Relaxed structures: Bi3S4

Biaxial strain was applied to Bi3S4 in the (0001) plane. Positive strain is tensile. The atoms and the rest of the lattice relaxed, so that the only stress is the imposed one.

Bi3S4 (R-3m), relaxed in HSE06+D3(BJ) (our DFT code):
{"group": "R-3m", "cell": {"a": 4.141, "c": 35.138}, "sites": [["Bi", "3a", 0, 0, 0], ["Bi", "6c", 0, 0, 0.4287], ["S", "6c", 0, 0, 0.1309], ["S", "6c", 0, 0, 0.2905]]}

Bi3S4 (R-3m), relaxed in LDA (CP2K):
{"group": "R-3m", "cell": {"a": 4.148, "c": 34.756}, "sites": [["Bi", "3a", 0, 0, 0], ["Bi", "6c", 0, 0, 0.4304], ["S", "6c", 0, 0, 0.1347], ["S", "6c", 0, 0, 0.2893]]}

Bi3S4 (R-3m), -1.6% biaxial strain in the (0001) plane, relaxed in r2SCAN+D3(BJ) (our DFT code):
{"group": "R-3m", "cell": {"a": 4.121, "c": 37.005}, "sites": [["Bi", "3a", 0, 0, 0], ["Bi", "6c", 0, 0, 0.4279], ["S", "6c", 0, 0, 0.1297], ["S", "6c", 0, 0, 0.291]]}

Bi3S4 (R-3m), -1.6% biaxial strain in the (0001) plane, relaxed in rVV10 (our DFT code):
{"group": "R-3m", "cell": {"a": 4.177, "c": 37.371}, "sites": [["Bi", "3a", 0, 0, 0], ["Bi", "6c", 0, 0, 0.4296], ["S", "6c", 0, 0, 0.1321], ["S", "6c", 0, 0, 0.2902]]}

Bi3S4 (R-3m), -1.6% biaxial strain in the (0001) plane, relaxed in HSE06+D3(BJ) (our DFT code):
{"group": "R-3m", "cell": {"a": 4.075, "c": 35.924}, "sites": [["Bi", "3a", 0, 0, 0], ["Bi", "6c", 0, 0, 0.4287], ["S", "6c", 0, 0, 0.1313], ["S", "6c", 0, 0, 0.2904]]}

Bi3S4 (R-3m), -1.6% biaxial strain in the (0001) plane, relaxed in LDA (CP2K):
{"group": "R-3m", "cell": {"a": 4.082, "c": 35.68}, "sites": [["Bi", "3a", 0, 0, 0], ["Bi", "6c", 0, 0, 0.4303], ["S", "6c", 0, 0, 0.1348], ["S", "6c", 0, 0, 0.2892]]}

Bi3S4 (R-3m), -0.8% biaxial strain in the (0001) plane, relaxed in r2SCAN+D3(BJ) (our DFT code):
{"group": "R-3m", "cell": {"a": 4.155, "c": 36.57}, "sites": [["Bi", "3a", 0, 0, 0], ["Bi", "6c", 0, 0, 0.428], ["S", "6c", 0, 0, 0.1295], ["S", "6c", 0, 0, 0.2911]]}

Bi3S4 (R-3m), -0.8% biaxial strain in the (0001) plane, relaxed in rVV10 (our DFT code):
{"group": "R-3m", "cell": {"a": 4.211, "c": 36.928}, "sites": [["Bi", "3a", 0, 0, 0], ["Bi", "6c", 0, 0, 0.4297], ["S", "6c", 0, 0, 0.1319], ["S", "6c", 0, 0, 0.2903]]}

Bi3S4 (R-3m), -0.8% biaxial strain in the (0001) plane, relaxed in HSE06+D3(BJ) (our DFT code):
{"group": "R-3m", "cell": {"a": 4.108, "c": 35.522}, "sites": [["Bi", "3a", 0, 0, 0], ["Bi", "6c", 0, 0, 0.4287], ["S", "6c", 0, 0, 0.1311], ["S", "6c", 0, 0, 0.2905]]}

Bi3S4 (R-3m), -0.8% biaxial strain in the (0001) plane, relaxed in LDA (CP2K):
{"group": "R-3m", "cell": {"a": 4.115, "c": 35.21}, "sites": [["Bi", "3a", 0, 0, 0], ["Bi", "6c", 0, 0, 0.4303], ["S", "6c", 0, 0, 0.1347], ["S", "6c", 0, 0, 0.2893]]}

Bi3S4 (R-3m), +0.8% biaxial strain in the (0001) plane, relaxed in r2SCAN+D3(BJ) (our DFT code):
{"group": "R-3m", "cell": {"a": 4.222, "c": 35.742}, "sites": [["Bi", "3a", 0, 0, 0], ["Bi", "6c", 0, 0, 0.4281], ["S", "6c", 0, 0, 0.1292], ["S", "6c", 0, 0, 0.2912]]}

Bi3S4 (R-3m), +0.8% biaxial strain in the (0001) plane, relaxed in rVV10 (our DFT code):
{"group": "R-3m", "cell": {"a": 4.279, "c": 36.095}, "sites": [["Bi", "3a", 0, 0, 0], ["Bi", "6c", 0, 0, 0.4298], ["S", "6c", 0, 0, 0.1317], ["S", "6c", 0, 0, 0.2904]]}

Bi3S4 (R-3m), +0.8% biaxial strain in the (0001) plane, relaxed in HSE06+D3(BJ) (our DFT code):
{"group": "R-3m", "cell": {"a": 4.175, "c": 34.713}, "sites": [["Bi", "3a", 0, 0, 0], ["Bi", "6c", 0, 0, 0.4289], ["S", "6c", 0, 0, 0.131], ["S", "6c", 0, 0, 0.2906]]}

Bi3S4 (R-3m), +0.8% biaxial strain in the (0001) plane, relaxed in LDA (CP2K):
{"group": "R-3m", "cell": {"a": 4.182, "c": 34.332}, "sites": [["Bi", "3a", 0, 0, 0], ["Bi", "6c", 0, 0, 0.4304], ["S", "6c", 0, 0, 0.1346], ["S", "6c", 0, 0, 0.2894]]}

Bi3S4 (R-3m), +1.6% biaxial strain in the (0001) plane, relaxed in r2SCAN+D3(BJ) (our DFT code):
{"group": "R-3m", "cell": {"a": 4.255, "c": 35.332}, "sites": [["Bi", "3a", 0, 0, 0], ["Bi", "6c", 0, 0, 0.4282], ["S", "6c", 0, 0, 0.1292], ["S", "6c", 0, 0, 0.2913]]}

Bi3S4 (R-3m), +1.6% biaxial strain in the (0001) plane, relaxed in rVV10 (our DFT code):
{"group": "R-3m", "cell": {"a": 4.313, "c": 35.689}, "sites": [["Bi", "3a", 0, 0, 0], ["Bi", "6c", 0, 0, 0.43], ["S", "6c", 0, 0, 0.1317], ["S", "6c", 0, 0, 0.2904]]}

Bi3S4 (R-3m), +1.6% biaxial strain in the (0001) plane, relaxed in HSE06+D3(BJ) (our DFT code):
{"group": "R-3m", "cell": {"a": 4.208, "c": 34.268}, "sites": [["Bi", "3a", 0, 0, 0], ["Bi", "6c", 0, 0, 0.429], ["S", "6c", 0, 0, 0.131], ["S", "6c", 0, 0, 0.2906]]}

Bi3S4 (R-3m), +1.6% biaxial strain in the (0001) plane, relaxed in LDA (CP2K):
{"group": "R-3m", "cell": {"a": 4.215, "c": 33.914}, "sites": [["Bi", "3a", 0, 0, 0], ["Bi", "6c", 0, 0, 0.4306], ["S", "6c", 0, 0, 0.1347], ["S", "6c", 0, 0, 0.2894]]}

Bi3S4 (R-3m), +1.6% biaxial strain in the (0001) plane, other dimensions held, relaxed in r2SCAN+D3(BJ) (our DFT code):
{"group": "R-3m", "cell": {"a": 4.255, "c": 36.145}, "sites": [["Bi", "3a", 0, 0, 0], ["Bi", "6c", 0, 0, 0.427], ["S", "6c", 0, 0, 0.1274], ["S", "6c", 0, 0, 0.2919]]}

Bi3S4 (R-3m), +1.6% biaxial strain in the (0001) plane, other dimensions held, relaxed in rVV10 (our DFT code):
{"group": "R-3m", "cell": {"a": 4.313, "c": 36.505}, "sites": [["Bi", "3a", 0, 0, 0], ["Bi", "6c", 0, 0, 0.429], ["S", "6c", 0, 0, 0.1301], ["S", "6c", 0, 0, 0.291]]}

Bi3S4 (R-3m), +1.6% biaxial strain in the (0001) plane, other dimensions held, relaxed in HSE06+D3(BJ) (our DFT code):
{"group": "R-3m", "cell": {"a": 4.208, "c": 35.127}, "sites": [["Bi", "3a", 0, 0, 0], ["Bi", "6c", 0, 0, 0.428], ["S", "6c", 0, 0, 0.1293], ["S", "6c", 0, 0, 0.2912]]}

Bi3S4 (R-3m), +1.6% biaxial strain in the (0001) plane, other dimensions held, relaxed in LDA (CP2K):
{"group": "R-3m", "cell": {"a": 4.215, "c": 34.761}, "sites": [["Bi", "3a", 0, 0, 0], ["Bi", "6c", 0, 0, 0.4296], ["S", "6c", 0, 0, 0.1329], ["S", "6c", 0, 0, 0.29]]}
